Relaxed structures: SrPd2Bi

In SrPd2Bi, one Bi atom in 8 was replaced by Mg or P. All runs used one cell of 32 atoms, in which the atoms and the lattice relaxed.

SrPd2Bi (R-3m), relaxed in r2SCAN:
{"group": "R-3m", "cell": {"a": 4.742, "c": 15.44}, "sites": [["Bi", "3b", 0, 0, 0.5], ["Pd", "6c", 0, 0, 0.199], ["Sr", "3a", 0, 0, 0]]}

SrPd2Bi (R-3m), relaxed in PBEsol:
{"group": "R-3m", "cell": {"a": 4.703, "c": 15.253}, "sites": [["Bi", "3b", 0, 0, 0.5], ["Pd", "6c", 0, 0, 0.2001], ["Sr", "3a", 0, 0, 0]]}

SrPd2Bi (R-3m), relaxed in r2SCAN+SOC:
{"group": "R-3m", "cell": {"a": 4.745, "c": 15.388}, "sites": [["Bi", "3b", 0, 0, 0.5], ["Pd", "6c", 0, 0, 0.1991], ["Sr", "3a", 0, 0, 0]]}

SrPd2Bi (R-3m), relaxed in HSE06:
{"group": "R-3m", "cell": {"a": 4.739, "c": 15.473}, "sites": [["Bi", "3b", 0, 0, 0.5], ["Pd", "6c", 0, 0, 0.1988], ["Sr", "3a", 0, 0, 0]]}

SrPd2Bi (R-3m), relaxed in HSE12:
{"group": "R-3m", "cell": {"a": 4.736, "c": 15.438}, "sites": [["Bi", "3b", 0, 0, 0.5], ["Pd", "6c", 0, 0, 0.1987], ["Sr", "3a", 0, 0, 0]]}

Mg substituting for Bi in SrPd2Bi (R-3m), 1 in 8, relaxed in r2SCAN:
{"group": "R-3m", "cell": {"a": 9.448, "c": 30.877}, "sites": [["Bi", "3a", 0, 0, 0], ["Bi", "9d", 0, 0.5, 0.5], ["Bi", "9e", 0, 0.5, 0], ["Mg", "3b", 0, 0, 0.5], ["Pd", "6c", 0, 0, 0.1477], ["Pd", "6c", 0, 0, 0.3495], ["Pd", "18h", 0.0005, 0.5003, 0.3497], ["Pd", "18h", 0.0095, 0.5048, 0.1519], ["Sr", "6c", 0, 0, 0.2485], ["Sr", "18h", 0.0028, 0.5014, 0.7503]]}

Mg substituting for Bi in SrPd2Bi (R-3m), 1 in 8, relaxed in PBEsol:
{"group": "R-3m", "cell": {"a": 9.361, "c": 30.519}, "sites": [["Bi", "3a", 0, 0, 0], ["Bi", "9d", 0, 0.5, 0.5], ["Bi", "9e", 0, 0.5, 0], ["Mg", "3b", 0, 0, 0.5], ["Pd", "6c", 0, 0, 0.1471], ["Pd", "6c", 0, 0, 0.3497], ["Pd", "18h", 0.0003, 0.5001, 0.3504], ["Pd", "18h", 0.0076, 0.5038, 0.1513], ["Sr", "6c", 0, 0, 0.2484], ["Sr", "18h", 0.0009, 0.5005, 0.7503]]}

Mg substituting for Bi in SrPd2Bi (R-3m), 1 in 8, relaxed in r2SCAN+SOC:
{"group": "R-3m", "cell": {"a": 9.455, "c": 30.765}, "sites": [["Bi", "3b", 0, 0, 0.5], ["Bi", "9d", 0, 0.5, 0.5], ["Bi", "9e", 0, 0.5, 0], ["Mg", "3a", 0, 0, 0], ["Pd", "6c", 0, 0, 0.1507], ["Pd", "6c", 0, 0, 0.3525], ["Pd", "18h", 0.0004, 0.5002, 0.8499], ["Pd", "18h", 0.0097, 0.5048, 0.652], ["Sr", "6c", 0, 0, 0.2515], ["Sr", "18h", 0.0022, 0.5011, 0.2502]]}

Mg substituting for Bi in SrPd2Bi (R-3m), 1 in 8, relaxed in HSE06:
{"group": "R-3m", "cell": {"a": 9.449, "c": 30.912}, "sites": [["Bi", "3b", 0, 0, 0.5], ["Bi", "9d", 0, 0.5, 0.5], ["Bi", "9e", 0, 0.5, 0], ["Mg", "3a", 0, 0, 0], ["Pd", "6c", 0, 0, 0.1507], ["Pd", "6c", 0, 0, 0.3528], ["Pd", "18h", 0.0005, 0.5002, 0.8497], ["Pd", "18h", 0.0075, 0.5038, 0.6521], ["Sr", "6c", 0, 0, 0.2514], ["Sr", "18h", 0.0039, 0.5019, 0.2499]]}

Mg substituting for Bi in SrPd2Bi (R-3m), 1 in 8, relaxed in HSE12:
{"group": "R-3m", "cell": {"a": 9.444, "c": 30.848}, "sites": [["Bi", "3b", 0, 0, 0.5], ["Bi", "9d", 0, 0.5, 0.5], ["Bi", "9e", 0, 0.5, 0], ["Mg", "3a", 0, 0, 0], ["Pd", "6c", 0, 0, 0.1507], ["Pd", "6c", 0, 0, 0.3531], ["Pd", "18h", 0.0004, 0.5002, 0.8498], ["Pd", "18h", 0.0073, 0.5037, 0.6523], ["Sr", "6c", 0, 0, 0.2514], ["Sr", "18h", 0.0047, 0.5023, 0.2496]]}

P substituting for Bi in SrPd2Bi (R-3m), 1 in 8, relaxed in r2SCAN:
{"group": "R-3m", "cell": {"a": 9.375, "c": 30.929}, "sites": [["Bi", "3a", 0, 0, 0], ["Bi", "9d", 0, 0.5, 0.5], ["Bi", "9e", 0, 0.5, 0], ["P", "3b", 0, 0, 0.5], ["Pd", "6c", 0, 0, 0.1511], ["Pd", "6c", 0, 0, 0.3498], ["Pd", "18h", 0.0004, 0.5002, 0.6496], ["Pd", "18h", 0.023, 0.5115, 0.1505], ["Sr", "6c", 0, 0, 0.2495], ["Sr", "18h", 0.0059, 0.5029, 0.2493]]}

P substituting for Bi in SrPd2Bi (R-3m), 1 in 8, relaxed in PBEsol:
{"group": "R-3m", "cell": {"a": 9.293, "c": 30.603}, "sites": [["Bi", "3b", 0, 0, 0.5], ["Bi", "9d", 0, 0.5, 0.5], ["Bi", "9e", 0, 0.5, 0], ["P", "3a", 0, 0, 0], ["Pd", "6c", 0, 0, 0.15], ["Pd", "6c", 0, 0, 0.3496], ["Pd", "18h", 0.0005, 0.5003, 0.149], ["Pd", "18h", 0.023, 0.5115, 0.65], ["Sr", "6c", 0, 0, 0.2506], ["Sr", "18h", 0.0064, 0.5032, 0.7494]]}

P substituting for Bi in SrPd2Bi (R-3m), 1 in 8, relaxed in r2SCAN+SOC:
{"group": "R-3m", "cell": {"a": 9.379, "c": 30.849}, "sites": [["Bi", "3a", 0, 0, 0], ["Bi", "9d", 0, 0.5, 0.5], ["Bi", "9e", 0, 0.5, 0], ["P", "3b", 0, 0, 0.5], ["Pd", "6c", 0, 0, 0.1511], ["Pd", "6c", 0, 0, 0.3497], ["Pd", "18h", 0.0005, 0.5002, 0.6496], ["Pd", "18h", 0.0236, 0.5118, 0.1504], ["Sr", "6c", 0, 0, 0.2495], ["Sr", "18h", 0.006, 0.503, 0.2493]]}

P substituting for Bi in SrPd2Bi (R-3m), 1 in 8, relaxed in HSE06:
{"group": "R-3m", "cell": {"a": 9.372, "c": 30.977}, "sites": [["Bi", "3a", 0, 0, 0], ["Bi", "9d", 0, 0.5, 0.5], ["Bi", "9e", 0, 0.5, 0], ["P", "3b", 0, 0, 0.5], ["Pd", "6c", 0, 0, 0.1515], ["Pd", "6c", 0, 0, 0.3496], ["Pd", "18h", 0.0005, 0.5002, 0.6498], ["Pd", "18h", 0.0217, 0.5109, 0.1505], ["Sr", "6c", 0, 0, 0.2496], ["Sr", "18h", 0.0062, 0.5031, 0.2491]]}

P substituting for Bi in SrPd2Bi (R-3m), 1 in 8, relaxed in HSE12:
{"group": "R-3m", "cell": {"a": 9.366, "c": 30.903}, "sites": [["Bi", "3a", 0, 0, 0], ["Bi", "9d", 0, 0.5, 0.5], ["Bi", "9e", 0, 0.5, 0], ["P", "3b", 0, 0, 0.5], ["Pd", "6c", 0, 0, 0.1516], ["Pd", "6c", 0, 0, 0.3495], ["Pd", "18h", 0.0005, 0.5002, 0.6499], ["Pd", "18h", 0.0211, 0.5106, 0.1505], ["Sr", "6c", 0, 0, 0.2496], ["Sr", "18h", 0.0063, 0.5032, 0.249]]}
